LiAcFeH6 (P3m1)

This crystal was modelled from NaAcFeH6 (P3m1) by replacing Na by Li.

Method
Structure relaxed by PBEsol in the program VASP. Relaxed separately: the hybrid HSE06 (VASP), the machine-learned potential PET-OMat-S and r2SCAN (VASP).

Computing times, on virtual CPUs of a shared Intel Xeon server
Method | k-points | One run
PBEsol (VASP) | 6×6×6 | 34 s on 1 CPU
r2SCAN (VASP) | 6×6×6 | 1.7 min on 1 CPU
mBEEF (VASP) | 6×6×6 | 2.2 min on 1 CPU
DD-r2SCANH (VASP) | 3×3×3 | 3.3 min on 1 CPU
HSE06 (VASP) | 4×4×4 | 2.5 min on 16 CPUs
PET-OMat-S | n/a | under 1 s on 1 CPU
One run is the wall time to compute the 9-atom cell from scratch, at fixed geometry with those k-points, plus any analysis of its bands, orbitals and charges, which differs between methods. One run of DD-r2SCANH (VASP) leaves out the run for its permittivity. Semilocal runs correct the energies, forces and stresses of HSE06 (VASP) for a coarse k-mesh, and a single run's time leaves them out.

The properties listed below are for a state with no moment on Fe. Spin-orbit coupling is left out of the properties listed below, though the crystal holds Ac. The HSE06 k-mesh is coarse, which can put its gap about 0.05 eV off.

Properties
Property | Method and value
Band gap (eV) | PBEsol gives 0.57, HSE06 gives 2.82, r2SCAN gives 1.12
Formation energy (eV/atom) | PBEsol gives −0.452, HSE06 gives −0.411, PET-OMat-S gives −0.417, r2SCAN gives −0.441
Volume per atom (Å³) | PBEsol gives 9.58, HSE06 gives 9.85, PET-OMat-S gives 9.89, r2SCAN gives 9.90
Bulk modulus (GPa) | PBEsol gives 66, PET-OMat-S gives 61
Harmonic-mean electron mass (m_e) | PBEsol gives 0.855, HSE06 gives 0.988, r2SCAN gives 0.972
Shear modulus (GPa) | PBEsol gives 27, PET-OMat-S gives 25

In PBEsol the gap is direct; the valence edge is mainly Fe d; the conduction edge is mainly Fe d and Ac d.

Stability
At 0 K, PBEsol finds no imaginary vibration at the zone centre, though PET-OMat-S finds it unstable, with imaginary vibration in a supercell of 72 atoms (down to 53i cm⁻¹).

Structure
The crystal is trigonal (P3m1). Its primitive cell in extended XYZ format, in Å:
9
Lattice="4.7011 0 0 -2.3505 4.0712 0 0 0 4.503" pbc="T T T"
H 1.194 2.025 4.446
H 2.351 0.022 4.446
H 3.507 2.025 4.446
H 3.479 0.706 1.692
H 2.351 2.66 1.692
H 1.222 0.706 1.692
Li 0 0 0.318
Fe 2.351 1.357 0.797
Ac 0 2.714 2.324

Li has 3 H at 1.97 Å; Fe has 6 H at 1.58 to 1.59 Å.